Relaxed structures: Cs2AuMnCl6

In Cs2AuMnCl6, every Cs atom was replaced by K or Rb. Each began in the structure of Cs2AuMnCl6, and the atoms and the lattice relaxed within its symmetry.

Rb2AuMnCl6 (P-3m1), held on the lattice of Cs2AuMnCl6, spin-polarized, relaxed in PBE (Quantum ESPRESSO):
{"group": "P-3m1", "cell": {"a": 7.394, "c": 6.367}, "sites": [["Au", "1b", 0, 0, 0.5], ["Cl", "6i", 0.1592, 0.3184, 0.2254], ["Mn", "1a", 0, 0, 0], ["Rb", "2d", "1/3", "2/3", 0.7741]]}
